Relaxed structures: HfZrO4

A uniaxial stress strained HfZrO4 along [100]. Positive strain is tensile. Indices refer to the conventional cell of the ordered crystal (Pc). The atoms and the rest of the lattice relaxed, so that the only stress is the imposed one.

HfZrO4 (Pc), relaxed in PBE:
{"group": "Pc", "cell": {"a": 5.175, "b": 5.227, "c": 5.365, "beta": 99.66}, "sites": [["Hf", "2a", 0.2765, 0.2067, 0.7083], ["O", "2a", 0.0669, 0.0764, 0.3506], ["O", "2a", 0.4486, 0.4936, 0.9756], ["O", "2a", 0.5485, 0.0076, 0.0233], ["O", "2a", 0.9346, 0.4212, 0.6523], ["Zr", "2a", 0.725, 0.2932, 0.2899]]}

HfZrO4 (Pc), -1% uniaxial strain along [100], relaxed in PBE:
{"group": "Pc", "cell": {"a": 5.124, "b": 5.246, "c": 5.368, "beta": 99.28}, "sites": [["Hf", "2a", 0.2772, 0.2066, 0.7088], ["O", "2a", 0.0689, 0.0796, 0.3485], ["O", "2a", 0.4468, 0.4928, 0.9758], ["O", "2a", 0.5503, 0.0085, 0.023], ["O", "2a", 0.9325, 0.4179, 0.6546], ["Zr", "2a", 0.7243, 0.2934, 0.2893]]}

HfZrO4 (Pc), -0.5% uniaxial strain along [100], relaxed in PBE:
{"group": "Pc", "cell": {"a": 5.15, "b": 5.236, "c": 5.366, "beta": 99.47}, "sites": [["Hf", "2a", 0.2769, 0.2066, 0.7086], ["O", "2a", 0.0678, 0.0779, 0.3496], ["O", "2a", 0.4477, 0.4932, 0.9756], ["O", "2a", 0.5494, 0.008, 0.0232], ["O", "2a", 0.9336, 0.4196, 0.6534], ["Zr", "2a", 0.7247, 0.2933, 0.2896]]}

HfZrO4 (Pc), +0.5% uniaxial strain along [100], relaxed in PBE:
{"group": "Pc", "cell": {"a": 5.201, "b": 5.218, "c": 5.363, "beta": 99.86}, "sites": [["Hf", "2a", 0.2762, 0.2067, 0.7081], ["O", "2a", 0.0661, 0.0751, 0.3513], ["O", "2a", 0.4494, 0.494, 0.9756], ["O", "2a", 0.5476, 0.0071, 0.0234], ["O", "2a", 0.9354, 0.4226, 0.6514], ["Zr", "2a", 0.7253, 0.2932, 0.2902]]}

HfZrO4 (Pc), +1% uniaxial strain along [100], relaxed in PBE:
{"group": "Pc", "cell": {"a": 5.227, "b": 5.209, "c": 5.361, "beta": 100.05}, "sites": [["Hf", "2a", 0.2758, 0.2068, 0.7078], ["O", "2a", 0.0654, 0.074, 0.352], ["O", "2a", 0.4502, 0.4944, 0.9756], ["O", "2a", 0.5468, 0.0067, 0.0234], ["O", "2a", 0.9362, 0.4238, 0.6507], ["Zr", "2a", 0.7256, 0.2931, 0.2905]]}

HfZrO4 (Pc), +1% uniaxial strain along [100], other dimensions held, relaxed in PBE:
{"group": "Pc", "cell": {"a": 5.227, "b": 5.227, "c": 5.366, "beta": 99.76}, "sites": [["Hf", "2a", 0.2756, 0.2067, 0.7081], ["O", "2a", 0.0657, 0.0742, 0.3523], ["O", "2a", 0.4506, 0.4942, 0.9748], ["O", "2a", 0.5464, 0.0071, 0.0242], ["O", "2a", 0.9358, 0.4235, 0.6505], ["Zr", "2a", 0.7258, 0.2932, 0.2902]]}
